Relaxed structures: ZrTi4Mn

The amount of Ta in ZrTi4Mn was varied, by putting it in place of one Zr atom in cells of 36 and 24 atoms. In each cell the atoms and the lattice relaxed.

ZrTi4Mn (C2/m), relaxed in PBEsol:
{"group": "C2/m", "cell": {"a": 9.528, "b": 4.434, "c": 5.479, "beta": 122.57}, "sites": [["Mn", "2c", 0, 0, 0.5], ["Ti", "4i", 0.1438, 0.5, 0.7961], ["Ti", "4i", 0.2137, 0.5, 0.3586], ["Zr", "2a", 0, 0, 0]]}

ZrTi4Mn (C2/m), relaxed in r2SCAN+rVV10:
{"group": "C2/m", "cell": {"a": 9.607, "b": 4.469, "c": 5.522, "beta": 122.44}, "sites": [["Mn", "2c", 0, 0, 0.5], ["Ti", "4i", 0.1428, 0.5, 0.7941], ["Ti", "4i", 0.2151, 0.5, 0.3599], ["Zr", "2a", 0, 0, 0]]}

ZrTi4Mn (C2/m), relaxed in HISS:
{"group": "C2/m", "cell": {"a": 9.654, "b": 4.477, "c": 5.523, "beta": 122.45}, "sites": [["Mn", "2c", 0, 0, 0.5], ["Ti", "4i", 0.1418, 0.5, 0.7883], ["Ti", "4i", 0.216, 0.5, 0.3619], ["Zr", "2a", 0, 0, 0]]}

ZrTi4Mn (C2/m), relaxed in HSE06:
{"group": "C2/m", "cell": {"a": 9.648, "b": 4.474, "c": 5.522, "beta": 122.38}, "sites": [["Mn", "2c", 0, 0, 0.5], ["Ti", "4i", 0.1416, 0.5, 0.7897], ["Ti", "4i", 0.2165, 0.5, 0.3622], ["Zr", "2a", 0, 0, 0]]}

Ta substituting for Zr in ZrTi4Mn (C2/m), 16.7% Ta, relaxed in r2SCAN:
{"group": "C2/m", "cell": {"a": 9.987, "b": 13.432, "c": 9.594, "beta": 111.32}, "sites": [["Mn", "4i", 0.24, 0, 0.2455], ["Mn", "8j", 0.248, 0.1663, 0.752], ["Ta", "2a", 0, 0, 0], ["Ti", "4i", 0.098, 0, 0.7513], ["Ti", "4i", 0.1066, 0.5, 0.2473], ["Ti", "4i", 0.1815, 0, 0.4668], ["Ti", "4i", 0.1831, 0.5, 0.9615], ["Ti", "8j", 0.1007, 0.1644, 0.2419], ["Ti", "8j", 0.1021, 0.3302, 0.7445], ["Ti", "8j", 0.1761, 0.1654, 0.9677], ["Ti", "8j", 0.179, 0.3323, 0.4638], ["Zr", "2d", 0, 0.5, 0.5], ["Zr", "4g", 0, 0.3367, 0], ["Zr", "4h", 0, 0.1639, 0.5]]}

Ta substituting for Zr in ZrTi4Mn (C2/m), 16.7% Ta, relaxed in PBEsol:
{"group": "C2/m", "cell": {"a": 9.856, "b": 13.296, "c": 9.49, "beta": 111.16}, "sites": [["Mn", "4i", 0.2393, 0, 0.2455], ["Mn", "8j", 0.2476, 0.1664, 0.7522], ["Ta", "2a", 0, 0, 0], ["Ti", "4i", 0.0962, 0, 0.7509], ["Ti", "4i", 0.1058, 0.5, 0.2469], ["Ti", "4i", 0.1807, 0, 0.468], ["Ti", "4i", 0.1821, 0.5, 0.9623], ["Ti", "8j", 0.0999, 0.1646, 0.2423], ["Ti", "8j", 0.1011, 0.3302, 0.7447], ["Ti", "8j", 0.1755, 0.1654, 0.9691], ["Ti", "8j", 0.178, 0.3324, 0.4643], ["Zr", "2d", 0, 0.5, 0.5], ["Zr", "4g", 0, 0.3366, 0], ["Zr", "4h", 0, 0.1644, 0.5]]}

Ta substituting for Zr in ZrTi4Mn (C2/m), 16.7% Ta, relaxed in r2SCAN+rVV10:
{"group": "C2/m", "cell": {"a": 9.954, "b": 13.392, "c": 9.57, "beta": 111.32}, "sites": [["Mn", "4i", 0.2402, 0, 0.2455], ["Mn", "8j", 0.248, 0.1663, 0.752], ["Ta", "2a", 0, 0, 0], ["Ti", "4i", 0.0979, 0, 0.7512], ["Ti", "4i", 0.1063, 0.5, 0.2472], ["Ti", "4i", 0.1814, 0, 0.467], ["Ti", "4i", 0.183, 0.5, 0.9617], ["Ti", "8j", 0.1006, 0.1645, 0.2419], ["Ti", "8j", 0.1018, 0.3303, 0.7443], ["Ti", "8j", 0.176, 0.1654, 0.9679], ["Ti", "8j", 0.1788, 0.3323, 0.464], ["Zr", "2d", 0, 0.5, 0.5], ["Zr", "4g", 0, 0.3368, 0], ["Zr", "4h", 0, 0.1638, 0.5]]}

Ta substituting for Zr in ZrTi4Mn (C2/m), 16.7% Ta, relaxed in HSE06:
{"group": "C2/m", "cell": {"a": 9.987, "b": 13.407, "c": 9.61, "beta": 111.65}, "sites": [["Mn", "4i", 0.2421, 0, 0.2458], ["Mn", "8j", 0.2487, 0.1662, 0.7517], ["Ta", "2a", 0, 0, 0], ["Ti", "4i", 0.1012, 0, 0.7515], ["Ti", "4i", 0.1077, 0.5, 0.2482], ["Ti", "4i", 0.1826, 0, 0.466], ["Ti", "4i", 0.1842, 0.5, 0.9626], ["Ti", "8j", 0.1027, 0.1649, 0.2431], ["Ti", "8j", 0.1043, 0.3304, 0.7456], ["Ti", "8j", 0.1774, 0.1652, 0.9666], ["Ti", "8j", 0.1805, 0.3326, 0.4644], ["Zr", "2d", 0, 0.5, 0.5], ["Zr", "4g", 0, 0.3359, 0], ["Zr", "4h", 0, 0.1641, 0.5]]}

Ta substituting for Zr in ZrTi4Mn (C2/m), 25% Ta, relaxed in r2SCAN:
{"group": "C2/m", "cell": {"a": 11.025, "b": 8.959, "c": 9.571, "beta": 122.69}, "sites": [["Mn", "4f", 0.25, 0.25, 0.5], ["Mn", "4i", 0.2396, 0, 0.9937], ["Ta", "2a", 0, 0, 0], ["Ti", "4i", 0.0973, 0, 0.3487], ["Ti", "4i", 0.1064, 0.5, 0.3607], ["Ti", "4i", 0.1802, 0, 0.7134], ["Ti", "4i", 0.1819, 0.5, 0.7196], ["Ti", "8j", 0.1004, 0.2435, 0.8584], ["Ti", "8j", 0.1762, 0.2464, 0.2097], ["Zr", "2b", 0, 0.5, 0], ["Zr", "4h", 0, 0.249, 0.5]]}

Ta substituting for Zr in ZrTi4Mn (C2/m), 25% Ta, relaxed in PBEsol:
{"group": "C2/m", "cell": {"a": 10.918, "b": 8.874, "c": 9.464, "beta": 122.91}, "sites": [["Mn", "4f", 0.25, 0.25, 0.5], ["Mn", "4i", 0.2389, 0, 0.9931], ["Ta", "2a", 0, 0, 0], ["Ti", "4i", 0.0961, 0, 0.3477], ["Ti", "4i", 0.1051, 0.5, 0.3591], ["Ti", "4i", 0.1793, 0, 0.7112], ["Ti", "4i", 0.1806, 0.5, 0.7174], ["Ti", "8j", 0.0996, 0.2443, 0.8571], ["Ti", "8j", 0.1753, 0.2466, 0.2077], ["Zr", "2b", 0, 0.5, 0], ["Zr", "4h", 0, 0.25, 0.5]]}

Ta substituting for Zr in ZrTi4Mn (C2/m), 25% Ta, relaxed in r2SCAN+rVV10:
{"group": "C2/m", "cell": {"a": 10.994, "b": 8.932, "c": 9.545, "beta": 122.71}, "sites": [["Mn", "4f", 0.25, 0.25, 0.5], ["Mn", "4i", 0.2398, 0, 0.994], ["Ta", "2a", 0, 0, 0], ["Ti", "4i", 0.0973, 0, 0.3489], ["Ti", "4i", 0.106, 0.5, 0.3604], ["Ti", "4i", 0.1802, 0, 0.7131], ["Ti", "4i", 0.1816, 0.5, 0.7191], ["Ti", "8j", 0.1002, 0.2439, 0.8583], ["Ti", "8j", 0.1761, 0.2465, 0.2094], ["Zr", "2b", 0, 0.5, 0], ["Zr", "4h", 0, 0.2491, 0.5]]}

Ta substituting for Zr in ZrTi4Mn (C2/m), 25% Ta, relaxed in HISS:
{"group": "C2/m", "cell": {"a": 11.002, "b": 8.93, "c": 9.599, "beta": 122.66}, "sites": [["Mn", "4f", 0.25, 0.25, 0.5], ["Mn", "4i", 0.2428, 0, 0.9966], ["Ta", "2a", 0, 0, 0], ["Ti", "4i", 0.1007, 0, 0.3509], ["Ti", "4i", 0.1083, 0.5, 0.361], ["Ti", "4i", 0.1814, 0, 0.7158], ["Ti", "4i", 0.183, 0.5, 0.719], ["Ti", "8j", 0.1029, 0.2442, 0.8588], ["Ti", "8j", 0.1777, 0.2466, 0.2113], ["Zr", "2b", 0, 0.5, 0], ["Zr", "4h", 0, 0.2467, 0.5]]}

Ta substituting for Zr in ZrTi4Mn (C2/m), 25% Ta, relaxed in HSE06:
{"group": "C2/m", "cell": {"a": 10.995, "b": 8.933, "c": 9.594, "beta": 122.63}, "sites": [["Mn", "4f", 0.25, 0.25, 0.5], ["Mn", "4i", 0.2416, 0, 0.9952], ["Ta", "2a", 0, 0, 0], ["Ti", "4i", 0.099, 0, 0.3495], ["Ti", "4i", 0.1084, 0.5, 0.3619], ["Ti", "4i", 0.1814, 0, 0.7155], ["Ti", "4i", 0.1829, 0.5, 0.7199], ["Ti", "8j", 0.1022, 0.2432, 0.8587], ["Ti", "8j", 0.1777, 0.2464, 0.2116], ["Zr", "2b", 0, 0.5, 0], ["Zr", "4h", 0, 0.2471, 0.5]]}
